Computed properties of CoTl3 (P42/mnm)

This crystal was built from CoIn3 (P42/mnm) by replacing In by Tl.

Method
We optimised the atoms and lattice with plane-wave PBEsol in GPAW, keeping the symmetry. We then ran MS2 (VASP) on the result. For comparison we relaxed it with the machine-learned potential SevenNet-l3i5.

Computing times, on virtual CPUs of a shared server
Method | k-points | One run
PBEsol (GPAW) | 5×5×5 | 4.1 min on 8 CPUs
MS2 (VASP) | 5×5×5 | not given
SevenNet-l3i5 | n/a | under 1 s on 1 CPU
One run is the wall time to compute the 16-atom cell from scratch, at fixed geometry with those k-points, plus any analysis of its bands, orbitals and charges, which differs between methods.

The density of states is a broadened average over interpolated bands, and can be 20% or more from the value at the Fermi level itself. Bulk CoTl3 was computed with parallel spins. At its relaxed geometry under PBEsol, one antiparallel start ends within 15 meV per magnetic atom, so the true order is left open.

Structure
The crystal is tetragonal (P42/mnm). Its primitive cell in fractional coordinates:
a, b, c = 6.978, 6.978, 7.311 Å; α, β, γ = 90°, 90°, 90°
Co 0.8479 0.8479 0
Co 0.6521 0.3479 0.5
Co 0.3479 0.6521 0.5
Co 0.1521 0.1521 0
Tl 0.5 0 0
Tl 0.5 0 0.5
Tl 0 0.5 0.5
Tl 0 0.5 0
Tl 0.656 0.656 0.2584
Tl 0.844 0.156 0.7584
Tl 0.156 0.844 0.7584
Tl 0.156 0.844 0.2416
Tl 0.844 0.156 0.2416
Tl 0.344 0.344 0.2584
Tl 0.656 0.656 0.7416
Tl 0.344 0.344 0.7416

Properties
Method | Formation energy (eV/atom) | Spin moment per atom (μB) | Volume per atom (Å³) | Density of states within 0.4 eV of E_F (states/eV per atom)
PBEsol | 0.223 | 0.23 | 22.25 | 0.56
SevenNet-l3i5 | 0.260 | n/a | 24.53 | n/a
MS2 | n/a | 0.32 | n/a | 0.50

It has no band gap in PBEsol, and the states at the Fermi level are mainly Co d.

Stability
At 0 K, SevenNet-l3i5 finds it unstable, with imaginary vibration at the zone centre (down to 41i cm⁻¹). In PBEsol it is unstable against its elements.